Crystal record: Ti5SiN8 (F-43m)

This crystal was built from Ge5SiN8 (F-43m; itself made from Ge3N4 by substitution) by replacing Ge by Hf, then replacing Hf by Ti.

How was it computed?
We optimised the atoms and lattice with plane-wave PBEsol in VASP, keeping the symmetry. For comparison we relaxed it with the machine-learned potential PET-OMAD-S.

Computing times, on virtual CPUs of a shared server
Method | k-points | One run
PBEsol (VASP) | 6×6×6 | 2.9 min on 1 CPU
PET-OMAD-S | n/a | under 1 s on 1 CPU
One run is the wall time to compute the 14-atom cell from scratch, at fixed geometry with those k-points, plus any analysis of its bands, orbitals and charges, which differs between methods.

Where are the atoms?
The crystal is cubic (F-43m). Its primitive cell in POSCAR format:
Ti5SiN8
1.0
0 5.0911 -2.9393
0 5.0911 2.9393
4.7999 3.3941 0
N Si Ti
8 1 5
Direct
0.6239 0.1254 0.1254
0.6329 0.6329 0.6329
0.6329 0.1012 0.6329
0.6329 0.6329 0.1012
0.1254 0.6239 0.1254
0.1254 0.1254 0.6239
0.1012 0.6329 0.6329
0.1254 0.1254 0.1254
0.25 0.25 0.25
0.8749 0.3753 0.8749
0.8749 0.8749 0.3753
0.8749 0.8749 0.8749
0.3753 0.8749 0.8749
0.5 0.5 0.5

Si has 4 N at 1.79 Å.

What does the calculation predict?
Property | PBEsol | PET-OMAD-S
Band gap (eV) | 0.35 | n/a
Formation energy (eV/atom) | −1.424 | −1.452
Volume per atom (Å³) | 10.26 | 10.25
Bulk modulus (GPa) | n/a | 248
Harmonic-mean electron mass (m_e) | 0.229 | n/a
Harmonic-mean hole mass (m_e) | 0.57 | n/a

In PBEsol the gap is direct; the valence edge is mainly N p; the conduction edge is mainly Ti d.

What is known of its stability?
At 0 K, PET-OMAD-S finds no imaginary vibration at the zone centre.